Relaxed structures: V2TiO5

Films of V2TiO5 with (001) faces were cut to different thicknesses. Each has the bulk's composition, and bare surfaces. Indices refer to the conventional cell of the ordered crystal (Cmcm). The in-plane lattice was held at the bulk's, and all atoms relaxed.

The (001) surface of V2TiO5 (Cmcm), 4.9 Å film, spin-polarized, relaxed in HSE06:
8
Lattice="5.2937 0.0608 0 -1.3489 3.4699 0 0 0 16.7464" pbc="T T F"
O 1.689 0.657 6.787
V 0.507 2.194 6.816
O 4.176 1.623 7.064
Ti 2.959 1.15 8.373
O 1.698 2.657 8.373
O 4.176 1.623 9.683
V 0.507 2.194 9.93
O 1.689 0.657 9.96

The (001) surface of V2TiO5 (Cmcm), 4.9 Å film, spin-polarized, relaxed in PBEsol:
8
Lattice="5.1645 -0.0056 0 -1.3598 3.4979 0 0 0 16.7464" pbc="T T F"
O 1.596 0.62 6.749
V 0.509 2.211 6.809
O 4.08 1.586 7.05
Ti 2.845 1.106 8.373
O 1.605 2.637 8.373
O 4.08 1.586 9.696
V 0.509 2.211 9.937
O 1.596 0.62 9.997

The (001) surface of V2TiO5 (Cmcm), 4.9 Å film, spin-polarized, relaxed in r2SCAN:
8
Lattice="5.3155 0.0687 0 -1.3493 3.4709 0 0 0 16.7464" pbc="T T F"
O 1.689 0.657 6.774
V 0.516 2.198 6.807
O 4.206 1.635 7.058
Ti 2.978 1.158 8.373
O 1.691 2.655 8.373
O 4.206 1.635 9.688
V 0.516 2.198 9.939
O 1.689 0.657 9.972

The (001) surface of V2TiO5 (Cmcm), 9.7 Å film, spin-polarized, relaxed in HSE06:
16
Lattice="5.2937 0.0608 0 -1.3489 3.4699 0 0 0 21.6205" pbc="T T F"
O 1.589 0.618 6.832
V 0.42 2.16 6.891
O 4.072 1.583 6.981
Ti 2.898 1.127 8.292
O 1.637 2.634 8.384
O 4.176 1.624 9.599
O 1.797 0.699 10.076
V 0.61 2.234 10.293
V 3.335 1.296 11.328
O 2.147 2.832 11.544
O -0.232 1.907 12.021
O 2.308 0.897 13.236
Ti 1.046 2.404 13.329
O -0.127 1.948 14.64
V 3.525 1.37 14.729
O 2.356 2.913 14.788

The (001) surface of V2TiO5 (Cmcm), 9.7 Å film, spin-polarized, relaxed in PBEsol:
16
Lattice="5.1645 -0.0056 0 -1.3598 3.4979 0 0 0 21.6205" pbc="T T F"
O 1.405 0.546 6.84
O 3.904 1.518 6.942
V 0.365 2.155 6.918
Ti 2.749 1.069 8.295
O 1.477 2.587 8.456
O 4.071 1.583 9.586
O 1.663 0.647 10.146
V 0.555 2.229 10.314
V 3.25 1.263 11.307
O 2.141 2.846 11.474
O -0.266 1.91 12.034
O 2.328 0.905 13.165
Ti 1.056 2.424 13.325
V 3.44 1.337 14.703
O -0.099 1.975 14.679
O 2.4 2.946 14.78

The (001) surface of V2TiO5 (Cmcm), 9.7 Å film, spin-polarized, relaxed in r2SCAN:
16
Lattice="5.3155 0.0687 0 -1.3493 3.4709 0 0 0 21.6205" pbc="T T F"
O 1.563 0.607 6.823
V 0.403 2.154 6.891
O 4.075 1.584 6.988
Ti 2.884 1.121 8.296
O 1.598 2.619 8.404
O 4.18 1.625 9.613
O 1.77 0.688 10.102
V 0.609 2.234 10.315
V 3.357 1.305 11.306
O 2.196 2.851 11.519
O -0.214 1.915 12.008
O 2.368 0.921 13.217
Ti 1.082 2.418 13.325
O -0.109 1.955 14.633
V 3.564 1.385 14.73
O 2.404 2.932 14.797

The (001) surface of V2TiO5 (Cmcm), 14.6 Å film, spin-polarized, relaxed in HSE06:
24
Lattice="5.2937 0.0608 0 -1.3489 3.4699 0 0 0 26.4946" pbc="T T F"
O 1.62 0.63 6.803
V 0.455 2.174 6.862
O 4.107 1.597 6.964
Ti 2.934 1.14 8.274
O 1.667 2.645 8.359
O 4.197 1.632 9.585
O 1.826 0.71 10.058
V 0.636 2.244 10.25
V 3.36 1.306 11.338
O 2.167 2.84 11.53
O -0.199 1.92 11.972
O 2.35 0.914 13.247
Ti 1.068 2.412 13.247
O -0.199 1.92 14.523
O 2.167 2.84 14.965
V 3.36 1.306 15.156
V 0.636 2.244 16.245
O 1.826 0.71 16.436
O 4.197 1.632 16.91
O 1.667 2.645 18.135
Ti 2.934 1.14 18.221
O 4.107 1.597 19.531
V 0.455 2.174 19.632
O 1.62 0.63 19.692

The (001) surface of V2TiO5 (Cmcm), 14.6 Å film, spin-polarized, relaxed in PBEsol:
24
Lattice="5.1645 -0.0056 0 -1.3598 3.4979 0 0 0 26.4946" pbc="T T F"
O 1.493 0.58 6.806
V 0.441 2.185 6.889
O 3.986 1.55 6.964
Ti 2.81 1.092 8.304
O 1.53 2.608 8.44
O 4.102 1.595 9.605
O 1.707 0.664 10.132
V 0.596 2.245 10.286
V 3.266 1.27 11.359
O 2.176 2.859 11.49
O -0.221 1.927 11.981
O 2.395 0.931 13.247
Ti 1.088 2.436 13.247
O -0.221 1.927 14.514
O 2.176 2.859 15.004
V 3.266 1.27 15.135
V 0.596 2.245 16.209
O 1.707 0.664 16.363
O 4.102 1.595 16.89
O 1.53 2.608 18.054
Ti 2.81 1.092 18.19
O 3.986 1.55 19.531
V 0.441 2.185 19.605
O 1.493 0.58 19.688

The (001) surface of V2TiO5 (Cmcm), 14.6 Å film, spin-polarized, relaxed in r2SCAN:
24
Lattice="5.3155 0.0687 0 -1.3493 3.4709 0 0 0 26.4946" pbc="T T F"
O 1.607 0.625 6.803
V 0.449 2.172 6.868
O 4.122 1.602 6.981
Ti 2.929 1.139 8.286
O 1.637 2.634 8.387
O 4.208 1.636 9.609
O 1.809 0.703 10.092
V 0.644 2.248 10.279
V 3.392 1.319 11.328
O 2.222 2.861 11.516
O -0.172 1.931 11.968
O 2.413 0.938 13.247
Ti 1.117 2.432 13.247
O -0.172 1.931 14.526
O 2.222 2.861 14.979
V 3.392 1.319 15.166
V 0.644 2.248 16.216
O 1.809 0.703 16.402
O 4.208 1.636 16.885
O 1.637 2.634 18.108
Ti 2.929 1.139 18.208
O 4.122 1.602 19.513
V 0.449 2.172 19.626
O 1.607 0.625 19.692
